Relaxed structures: SnSi2O6

Shear strain was applied to SnSi2O6 between [001] and [010]. The strain is the decrease of the right angle between them, in hundredths of a radian. Indices refer to the conventional cell of the ordered crystal (C2). Only the atoms relaxed in the strained cells.

SnSi2O6 (C2), +1.8% shear strain between [001] and [010], relaxed in PBEsol (VASP):
9
Lattice="0.0781 2.4348 4.5999 0.0343 -2.4338 4.5999 5.6863 0.0512 0.0007" pbc="T T T"
O 5.266 -0.404 2.104
O 3.631 1.413 3.204
O 1.478 -0.913 3.95
Sn 2.9 0.246 4.572
O 4.358 -0.842 5.243
O 2.15 1.355 5.973
Si 4.868 -1.265 6.724
O 0.513 -0.458 7.144
Si 0.987 1.104 7.088

SnSi2O6 (C2), +3.6% shear strain between [001] and [010], relaxed in PBEsol (VASP):
9
Lattice="0.1 2.4353 4.5999 0.0124 -2.4333 4.5999 5.6863 0.1024 0.0007" pbc="T T T"
O 5.256 -0.35 2.128
O 3.626 1.468 3.197
O 1.496 -0.92 3.944
Sn 2.9 0.271 4.544
O 4.373 -0.781 5.241
O 2.141 1.352 5.96
Si 4.856 -1.206 6.731
Si 0.998 1.098 7.092
O 0.504 -0.459 7.164

SnSi2O6 (C2), +5.4% shear strain between [001] and [010], relaxed in PBEsol (VASP):
9
Lattice="0.1219 2.4358 4.5999 -0.0095 -2.4328 4.5999 5.6863 0.1535 0.0007" pbc="T T T"
O 5.245 -0.297 2.154
O 3.623 1.523 3.192
O 1.516 -0.926 3.935
Sn 2.902 0.295 4.516
O 4.388 -0.72 5.243
O 2.126 1.348 5.942
Si 4.846 -1.148 6.739
Si 1.008 1.091 7.096
O 0.497 -0.46 7.186
